Relaxed structures: Y3O

In Y3O, every O atom was replaced by C or N. Each began in the structure of Y3O, and the atoms and the lattice relaxed within its symmetry.

Y3O (R-3c), relaxed in vdW-DF-cx (VASP):
{"group": "R-3c", "cell": {"a": 6.116, "c": 16.624}, "sites": [["O", "6b", 0, 0, 0], ["Y", "18e", 0, 0.3505, 0.25]]}

Y3O (R-3c), relaxed in r2SCAN+SOC (our DFT code):
{"group": "R-3c", "cell": {"a": 6.2, "c": 16.818}, "sites": [["O", "6b", 0, 0, 0], ["Y", "18e", 0, 0.3531, 0.25]]}

Y3C (R-3c), relaxed in r2SCAN (our DFT code):
{"group": "R-3c", "cell": {"a": 6.281, "c": 17.676}, "sites": [["C", "6b", 0, 0, 0], ["Y", "18e", 0, 0.3527, 0.25]]}

Y3C (R-3c), relaxed in PBEsol (our DFT code):
{"group": "R-3c", "cell": {"a": 6.175, "c": 17.407}, "sites": [["C", "6b", 0, 0, 0], ["Y", "18e", 0, 0.3495, 0.25]]}

Y3C (R-3c), relaxed in vdW-DF-cx (VASP):
{"group": "R-3c", "cell": {"a": 6.179, "c": 17.432}, "sites": [["C", "6b", 0, 0, 0], ["Y", "18e", 0, 0.3479, 0.75]]}

Y3C (R-3c), relaxed in r2SCAN+SOC (our DFT code):
{"group": "R-3c", "cell": {"a": 6.276, "c": 17.692}, "sites": [["C", "6b", 0, 0, 0], ["Y", "18e", 0, 0.3525, 0.75]]}

Y3N (R-3c), relaxed in r2SCAN (our DFT code):
{"group": "R-3c", "cell": {"a": 6.211, "c": 17.045}, "sites": [["N", "6b", 0, 0, 0], ["Y", "18e", 0, 0.3595, 0.25]]}

Y3N (R-3c), relaxed in PBEsol (our DFT code):
{"group": "R-3c", "cell": {"a": 6.106, "c": 16.836}, "sites": [["N", "6b", 0, 0, 0], ["Y", "18e", 0, 0.3565, 0.75]]}

Y3N (R-3c), relaxed in vdW-DF-cx (VASP):
{"group": "R-3c", "cell": {"a": 6.112, "c": 16.854}, "sites": [["N", "6b", 0, 0, 0], ["Y", "18e", 0, 0.3554, 0.25]]}

Y3N (R-3c), relaxed in r2SCAN+SOC (our DFT code):
{"group": "R-3c", "cell": {"a": 6.209, "c": 17.05}, "sites": [["N", "6b", 0, 0, 0], ["Y", "18e", 0, 0.3595, 0.25]]}

Y3C (R-3c), held on the lattice of Y3O, relaxed in r2SCAN (our DFT code):
{"group": "R-3c", "cell": {"a": 6.199, "c": 16.828}, "sites": [["C", "6b", 0, 0, 0], ["Y", "18e", 0, 0.3477, 0.25]]}

Y3C (R-3c), held on the lattice of Y3O, relaxed in PBEsol (our DFT code):
{"group": "R-3c", "cell": {"a": 6.107, "c": 16.606}, "sites": [["C", "6b", 0, 0, 0], ["Y", "18e", 0, 0.3444, 0.75]]}

Y3C (R-3c), held on the lattice of Y3O, relaxed in vdW-DF-cx (VASP):
{"group": "R-3c", "cell": {"a": 6.116, "c": 16.624}, "sites": [["C", "6b", 0, 0, 0], ["Y", "18e", 0, 0.343, 0.75]]}

Y3C (R-3c), held on the lattice of Y3O, relaxed in r2SCAN+SOC (our DFT code):
{"group": "R-3c", "cell": {"a": 6.199, "c": 16.82}, "sites": [["C", "6b", 0, 0, 0], ["Y", "18e", 0, 0.3476, 0.75]]}
